Relaxed structures: SiBi3S6

In SiBi3S6, one Si atom in 4 was replaced by Ga or Sb. All runs used one cell of 40 atoms, in which the atoms and the lattice relaxed.

SiBi3S6 (Cmc21), relaxed in PBEsol (our DFT code):
{"group": "Cmc2_1", "cell": {"a": 10.842, "b": 13.684, "c": 6.591}, "sites": [["Bi", "4a", 0, 0.1027, 0.5019], ["Bi", "8b", 0.1875, 0.4005, 0.5659], ["S", "4a", 0, 0.2856, 0.8085], ["S", "4a", 0, 0.452, 0.2395], ["S", "8b", 0.1593, 0.0208, 0.7909], ["S", "8b", 0.1598, 0.2402, 0.2712], ["Si", "4a", 0, 0.3036, 0.127]]}

SiBi3S6 (Cmc21), relaxed in r2SCAN (our DFT code):
{"group": "Cmc2_1", "cell": {"a": 10.949, "b": 13.846, "c": 6.661}, "sites": [["Bi", "4a", 0, 0.0984, 0.5094], ["Bi", "8b", 0.1901, 0.3978, 0.5597], ["S", "4a", 0, 0.2865, 0.8137], ["S", "4a", 0, 0.447, 0.2445], ["S", "8b", 0.1586, 0.2388, 0.2675], ["S", "8b", 0.16, 0.0196, 0.7919], ["Si", "4a", 0, 0.3022, 0.1271]]}

SiBi3S6 (Cmc21), relaxed in MS-B86bl (VASP):
{"group": "Cmc2_1", "cell": {"a": 11.062, "b": 14.025, "c": 6.646}, "sites": [["Bi", "4a", 0, 0.0979, 0.001], ["Bi", "8b", 0.1902, 0.3981, 0.9417], ["S", "4a", 0, 0.289, 0.685], ["S", "4a", 0, 0.4439, 0.2478], ["S", "8b", 0.1567, 0.2373, 0.2288], ["S", "8b", 0.1604, 0.0208, 0.7115], ["Si", "4a", 0, 0.3013, 0.3695]]}

SiBi3S6 (Cmc21), relaxed in HSE06 (our DFT code):
{"group": "Cmc2_1", "cell": {"a": 10.9, "b": 13.848, "c": 6.65}, "sites": [["Bi", "4a", 0, 0.096, 0.5163], ["Bi", "8b", 0.1902, 0.3958, 0.5545], ["S", "4a", 0, 0.287, 0.8136], ["S", "4a", 0, 0.4463, 0.2471], ["S", "8b", 0.1592, 0.2389, 0.2665], ["S", "8b", 0.16, 0.0173, 0.7934], ["Si", "4a", 0, 0.3021, 0.127]]}

Ga substituting for Si in SiBi3S6 (Cmc21), 1 in 4, relaxed in PBEsol (our DFT code):
40
Lattice="10.9033 0 0 -5.4517 -6.805 -6.5195 5.4517 6.8644 -6.5812" pbc="T T T"
S 5.452 -0.641 -11.483
S 1.722 -0.271 -11.219
S 9.181 -0.271 -11.219
Bi 10.903 1.464 -9.86
Bi 3.398 -1.354 -9.39
Bi 7.505 -1.354 -9.39
Si 5.452 2.734 -9.002
Si 0 -4.114 -8.949
S 5.452 0.7 -8.267
S 3.719 3.591 -8.052
S 7.185 3.591 -8.052
S -1.737 -3.234 -8.003
S 1.737 -3.234 -8.003
S 5.452 -2.914 -8.046
S 1.755 0.363 -7.926
S 9.149 0.363 -7.926
S 10.903 3.94 -7.847
Bi 0 -1.318 -6.589
Bi 5.452 5.498 -6.638
Bi 3.452 1.338 -6.083
Bi 7.451 1.338 -6.083
Bi -2.063 -5.421 -6.012
Bi 2.063 -5.421 -6.012
Ga 5.452 -2.676 -5.805
Si 10.903 4.151 -5.745
S 5.452 -0.556 -4.918
S 9.169 3.28 -4.801
S 12.637 3.28 -4.801
S 3.664 -3.594 -4.678
S 7.239 -3.594 -4.678
S 1.75 -0.285 -4.652
S 9.153 -0.285 -4.652
S 0 -3.863 -4.519
S 5.452 2.98 -4.522
Bi 10.903 1.459 -3.242
Bi 3.399 -1.37 -2.857
Bi 7.505 -1.37 -2.857
S 5.452 0.686 -1.658
S 1.746 0.358 -1.379
S 9.158 0.358 -1.379

Ga substituting for Si in SiBi3S6 (Cmc21), 1 in 4, relaxed in r2SCAN (our DFT code):
40
Lattice="11.0169 0 0 -5.5084 -6.9117 -6.5686 5.5084 6.9701 -6.6287" pbc="T T T"
S 5.508 -0.707 -11.509
S 1.744 -0.269 -11.301
S 9.273 -0.269 -11.301
Bi 11.017 1.437 -9.932
Bi 3.399 -1.463 -9.507
Bi 7.618 -1.463 -9.507
Si 5.508 2.825 -9.073
Si 0 -4.165 -9.022
S 5.508 0.816 -8.301
S -1.732 -3.258 -8.081
S 1.732 -3.258 -8.081
S 5.508 -2.962 -8.079
S 3.775 3.688 -8.133
S 7.242 3.688 -8.133
S 1.779 0.358 -7.988
S 9.238 0.358 -7.988
S 11.017 4.031 -7.841
Bi 5.508 5.626 -6.683
Bi 0 -1.282 -6.64
Bi 3.491 1.301 -6.166
Bi 7.526 1.301 -6.166
Bi -2.106 -5.477 -6.074
Bi 2.106 -5.477 -6.074
Ga 5.508 -2.728 -5.841
Si 11.017 4.211 -5.752
S 5.508 -0.611 -4.959
S 9.285 3.314 -4.824
S 12.748 3.314 -4.824
S 3.716 -3.66 -4.724
S 7.301 -3.66 -4.724
S 1.77 -0.276 -4.68
S 9.247 -0.276 -4.68
S 0 -3.926 -4.537
S 5.508 2.994 -4.533
Bi 11.017 1.488 -3.205
Bi 3.384 -1.438 -2.918
Bi 7.633 -1.438 -2.918
S 5.508 0.777 -1.635
S 1.77 0.372 -1.379
S 9.247 0.372 -1.379

Ga substituting for Si in SiBi3S6 (Cmc21), 1 in 4, relaxed in HSE06 (our DFT code):
40
Lattice="10.9693 0 0 -5.4846 -6.9472 -6.574 5.4846 6.973 -6.5998" pbc="T T T"
S 5.485 -0.711 -11.474
S 1.724 -0.262 -11.27
S 9.245 -0.262 -11.27
Bi 10.969 1.392 -9.866
Bi 3.385 -1.536 -9.534
Bi 7.584 -1.536 -9.534
Si 5.485 2.829 -9.067
Si 0 -4.178 -9.034
S 5.485 0.828 -8.274
S -1.726 -3.278 -8.094
S 1.726 -3.278 -8.094
S 5.485 -2.981 -8.056
S 3.757 3.682 -8.123
S 7.212 3.682 -8.123
S 1.762 0.301 -7.962
S 9.207 0.301 -7.962
S 10.969 4.042 -7.785
Bi 0 -1.293 -6.581
Bi 5.485 5.635 -6.611
Bi 3.488 1.256 -6.197
Bi 7.481 1.256 -6.197
Bi -2.086 -5.516 -6.136
Bi 2.086 -5.516 -6.136
Ga 5.485 -2.741 -5.812
Si 10.969 4.239 -5.702
S 5.485 -0.622 -4.928
S 9.24 3.344 -4.777
S 12.698 3.344 -4.777
S 3.682 -3.673 -4.715
S 7.287 -3.673 -4.715
S 1.743 -0.245 -4.659
S 9.226 -0.245 -4.659
S 0 -3.96 -4.561
S 5.485 2.974 -4.539
Bi 10.969 1.497 -3.126
Bi 3.356 -1.523 -2.984
Bi 7.613 -1.523 -2.984
S 5.485 0.818 -1.601
S 1.756 0.34 -1.364
S 9.213 0.34 -1.364

Sb substituting for Si in SiBi3S6 (Cmc21), 1 in 4, relaxed in PBEsol (our DFT code):
40
Lattice="10.941 0 0 -5.4705 -7.0231 -6.7018 5.4705 6.7112 -6.3824" pbc="T T T"
S 5.47 -1.054 -11.574
S 1.732 -0.653 -11.102
S 9.209 -0.653 -11.102
Bi 10.941 1.256 -10.066
Si 0 -4.285 -9.056
Si 5.47 2.52 -8.984
Bi 3.525 -1.626 -8.867
Bi 7.416 -1.626 -8.867
S 5.47 -3.617 -8.549
S 5.47 0.506 -8.228
S -1.701 -3.433 -7.986
S 1.701 -3.433 -7.986
S 1.719 0.297 -7.942
S 9.222 0.297 -7.942
S 3.795 3.376 -7.948
S 7.146 3.376 -7.948
S 10.941 3.671 -7.772
Bi 0 -1.493 -6.615
Sb 5.47 -2.204 -6.311
Bi 5.47 5.421 -6.272
Bi -2.084 -5.752 -6.147
Bi 2.084 -5.752 -6.147
Bi 3.316 1.225 -6.072
Bi 7.625 1.225 -6.072
Si 10.941 3.971 -5.676
S 3.698 -3.656 -4.867
S 7.243 -3.656 -4.867
S 9.189 3.075 -4.782
S 12.693 3.075 -4.782
S 0 -4.045 -4.7
S 1.783 -0.582 -4.733
S 9.158 -0.582 -4.733
S 5.47 -0.427 -4.445
S 5.47 2.956 -4.439
Bi 10.941 1.247 -3.337
Bi 3.428 -1.624 -2.924
Bi 7.513 -1.624 -2.924
S 5.47 0.779 -1.484
S 1.826 0.256 -1.406
S 9.115 0.256 -1.406

Sb substituting for Si in SiBi3S6 (Cmc21), 1 in 4, relaxed in r2SCAN (our DFT code):
40
Lattice="11.0848 0 0 -5.5424 -7.2033 -6.8802 5.5424 6.758 -6.4209" pbc="T T T"
S 5.542 -1.25 -11.95
S 1.736 -0.704 -11.29
S 9.348 -0.704 -11.29
Bi 11.085 1.174 -10.207
Si 0 -4.342 -9.223
Si 5.542 2.471 -9.124
Bi 3.558 -1.696 -8.868
Bi 7.527 -1.696 -8.868
S 5.542 -3.731 -8.709
S 5.542 0.452 -8.408
S -1.7 -3.531 -8.121
S 1.7 -3.531 -8.121
S 3.871 3.334 -8.088
S 7.214 3.334 -8.088
S 1.719 0.21 -8.021
S 9.366 0.21 -8.021
S 11.085 3.625 -7.911
Bi 0 -1.638 -6.559
Bi -2.083 -5.994 -6.432
Bi 2.083 -5.994 -6.432
Sb 5.542 -2.326 -6.393
Bi 3.266 1.23 -6.201
Bi 7.819 1.23 -6.201
Bi 5.542 5.483 -6.172
Si 11.085 3.951 -5.832
S 3.747 -3.775 -4.955
S 7.337 -3.775 -4.955
S 9.348 3.057 -4.91
S 12.821 3.057 -4.91
S 0 -4.142 -4.795
S 1.782 -0.597 -4.771
S 9.303 -0.597 -4.771
S 5.542 -0.552 -4.556
S 5.542 3.02 -4.417
Bi 11.085 1.311 -3.254
Bi 3.46 -1.796 -3.093
Bi 7.625 -1.796 -3.093
S 5.542 0.875 -1.548
S 1.87 0.211 -1.414
S 9.214 0.211 -1.414

Sb substituting for Si in SiBi3S6 (Cmc21), 1 in 4, relaxed in MS-B86bl (VASP):
40
Lattice="11.2068 0 0 -5.6034 -7.4176 -7.107 5.6034 6.7275 -6.3903" pbc="T T T"
S 5.603 -1.555 -12.285
S 1.755 -0.842 -11.44
S 9.452 -0.842 -11.44
Bi 11.207 1.026 -10.351
Si 0 -4.431 -9.396
Si 5.603 2.372 -9.198
S 5.603 -3.877 -8.879
Bi 3.587 -1.802 -8.923
Bi 7.62 -1.802 -8.923
S 5.603 0.322 -8.513
S -1.705 -3.691 -8.26
S 1.705 -3.691 -8.26
S 3.93 3.218 -8.156
S 7.277 3.218 -8.156
S 1.712 0.044 -8.13
S 9.495 0.044 -8.13
S 11.207 3.503 -7.988
Bi -2.065 -6.292 -6.798
Bi 2.065 -6.292 -6.798
Sb 5.603 -2.447 -6.46
Bi 0 -1.893 -6.501
Bi 3.245 1.034 -6.324
Bi 7.961 1.034 -6.324
Bi 5.603 5.457 -5.967
Si 11.207 3.84 -5.908
S 3.802 -3.852 -5.066
S 7.405 -3.852 -5.066
S 9.476 2.94 -4.98
S 12.938 2.94 -4.98
S 0 -4.277 -4.914
S 1.745 -0.69 -4.804
S 9.462 -0.69 -4.804
S 5.603 -0.624 -4.688
S 5.603 3.089 -4.374
Bi 3.492 -1.926 -3.198
Bi 7.715 -1.926 -3.198
Bi 11.207 1.403 -3.234
S 5.603 0.937 -1.642
S 1.951 0.125 -1.458
S 9.256 0.125 -1.458

Sb substituting for Si in SiBi3S6 (Cmc21), 1 in 4, relaxed in HSE06 (our DFT code):
40
Lattice="11.1076 0 0 -5.5538 -7.2958 -6.9698 5.5538 6.7084 -6.3616" pbc="T T T"
S 5.554 -1.428 -12.112
S 1.725 -0.765 -11.305
S 9.383 -0.765 -11.305
Bi 11.108 1.09 -10.201
Si 0 -4.365 -9.273
Si 5.554 2.407 -9.103
S 5.554 -3.805 -8.755
Bi 3.551 -1.754 -8.834
Bi 7.556 -1.754 -8.834
S 5.554 0.375 -8.42
S -1.698 -3.609 -8.149
S 1.698 -3.609 -8.149
S 3.884 3.258 -8.07
S 7.223 3.258 -8.07
S 1.711 0.102 -8.028
S 9.397 0.102 -8.028
S 11.108 3.498 -7.93
Bi -2.066 -6.143 -6.631
Bi 2.066 -6.143 -6.631
Sb 5.554 -2.384 -6.374
Bi 0 -1.805 -6.423
Bi 3.231 1.127 -6.248
Bi 7.877 1.127 -6.248
Bi 5.554 5.433 -5.974
Si 11.108 3.854 -5.859
S 3.77 -3.792 -4.989
S 7.337 -3.792 -4.989
S 9.386 2.958 -4.926
S 12.829 2.958 -4.926
S 0 -4.184 -4.839
S 1.761 -0.652 -4.757
S 9.347 -0.652 -4.757
S 5.554 -0.6 -4.601
S 5.554 3.054 -4.379
Bi 11.108 1.367 -3.201
Bi 3.464 -1.869 -3.142
Bi 7.643 -1.869 -3.142
S 5.554 0.909 -1.597
S 1.911 0.164 -1.43
S 9.196 0.164 -1.43
